Relaxed structures: AgAu4PdSn2

The Ag and Pd atoms of AgAu4PdSn2 were arranged in different patterns on the sites that they share. All patterns used one cell of 24 atoms with 6 of these sites, and the atoms and the lattice relaxed.

AgAu4PdSn2 (Pm), relaxed in r2SCAN (VASP):
{"group": "Pm", "cell": {"a": 4.45, "b": 6.423, "c": 5.242, "beta": 90.23}, "sites": [["Ag", "1a", 0.9998, 0, 0.3106], ["Au", "1a", 0.5001, 0, 0.6407], ["Au", "1b", 0.0002, 0.5, 0.3509], ["Au", "2c", 0.5, 0.2621, 0.1758], ["Pd", "1b", 0.5001, 0.5, 0.6958], ["Sn", "2c", 0.9999, 0.2526, 0.8252]]}

AgAu4PdSn2 (Pm), relaxed in PBEsol (VASP):
{"group": "Pm", "cell": {"a": 4.484, "b": 6.356, "c": 5.059, "beta": 90.13}, "sites": [["Ag", "1a", 0.0003, 0, 0.3193], ["Au", "1a", 0.4997, 0, 0.659], ["Au", "1b", 0.0004, 0.5, 0.3356], ["Au", "2c", 0.5004, 0.2559, 0.178], ["Pd", "1b", 0.4993, 0.5, 0.6864], ["Sn", "2c", 0.9998, 0.2554, 0.8219]]}

AgAu4PdSn2 (Pm), Pm order with 67% unlike pairs, unstable to distortion according to a learned potential, relaxed in PBEsol (VASP):
{"group": "Pm", "cell": {"a": 6.778, "b": 6.648, "c": 10.174, "beta": 108.7}, "sites": [["Ag", "1a", 0.1957, 0, 0.7321], ["Ag", "1a", 0.5636, 0, 0.4124], ["Ag", "1b", 0.4404, 0.5, 0.0799], ["Au", "1a", 0.1431, 0, 0.4457], ["Au", "1a", 0.4646, 0, 0.1113], ["Au", "1a", 0.7842, 0, 0.7376], ["Au", "1b", 0.2235, 0.5, 0.7647], ["Au", "1b", 0.5359, 0.5, 0.3778], ["Au", "1b", 0.8508, 0.5, 0.0635], ["Au", "2c", 0.2177, 0.2419, 0.2281], ["Au", "2c", 0.5516, 0.2215, 0.8923], ["Au", "2c", 0.8926, 0.2821, 0.5612], ["Pd", "1a", 0.874, 0, 0.0779], ["Pd", "1b", 0.1455, 0.5, 0.434], ["Pd", "1b", 0.7859, 0.5, 0.773], ["Sn", "2c", 0.0814, 0.2414, 0.9369], ["Sn", "2c", 0.4488, 0.267, 0.6039], ["Sn", "2c", 0.8043, 0.2522, 0.2727]]}

AgAu4PdSn2 (Pm), Pm order with 56% unlike pairs, relaxed in r2SCAN (VASP):
{"group": "Pm", "cell": {"a": 6.719, "b": 6.604, "c": 10.522, "beta": 106.77}, "sites": [["Ag", "1a", 0.5383, 0, 0.7661], ["Ag", "1b", 0.282, 0.5, 0.39], ["Ag", "1b", 0.9398, 0.5, 0.7242], ["Au", "1a", 0.2858, 0, 0.392], ["Au", "1a", 0.6091, 0, 0.0431], ["Au", "1a", 0.9432, 0, 0.7343], ["Au", "1b", 0.234, 0.5, 0.1158], ["Au", "1b", 0.555, 0.5, 0.7783], ["Au", "1b", 0.8815, 0.5, 0.4392], ["Au", "2c", 0.2854, 0.2663, 0.8906], ["Au", "2c", 0.6088, 0.2553, 0.5565], ["Au", "2c", 0.9592, 0.2359, 0.2306], ["Pd", "1a", 0.2331, 0, 0.1093], ["Pd", "1a", 0.8735, 0, 0.4491], ["Pd", "1b", 0.6402, 0.5, 0.065], ["Sn", "2c", 0.1944, 0.2446, 0.6009], ["Sn", "2c", 0.5548, 0.2429, 0.2657], ["Sn", "2c", 0.8896, 0.2492, 0.9524]]}

AgAu4PdSn2 (Pm), Pm order with 56% unlike pairs, relaxed in PBEsol (VASP):
{"group": "Pm", "cell": {"a": 6.673, "b": 6.478, "c": 10.434, "beta": 106.7}, "sites": [["Ag", "1a", 0.5391, 0, 0.7686], ["Ag", "1b", 0.2879, 0.5, 0.393], ["Ag", "1b", 0.9423, 0.5, 0.7253], ["Au", "1a", 0.2874, 0, 0.391], ["Au", "1a", 0.6119, 0, 0.0481], ["Au", "1a", 0.9471, 0, 0.7338], ["Au", "1b", 0.2264, 0.5, 0.1152], ["Au", "1b", 0.55, 0.5, 0.7747], ["Au", "1b", 0.8802, 0.5, 0.438], ["Au", "2c", 0.2872, 0.2632, 0.8927], ["Au", "2c", 0.6157, 0.2507, 0.5586], ["Au", "2c", 0.9607, 0.2405, 0.2307], ["Pd", "1a", 0.2254, 0, 0.1062], ["Pd", "1a", 0.8744, 0, 0.4444], ["Pd", "1b", 0.6327, 0.5, 0.0637], ["Sn", "2c", 0.1964, 0.2455, 0.6009], ["Sn", "2c", 0.5522, 0.2442, 0.266], ["Sn", "2c", 0.8853, 0.2502, 0.95]]}
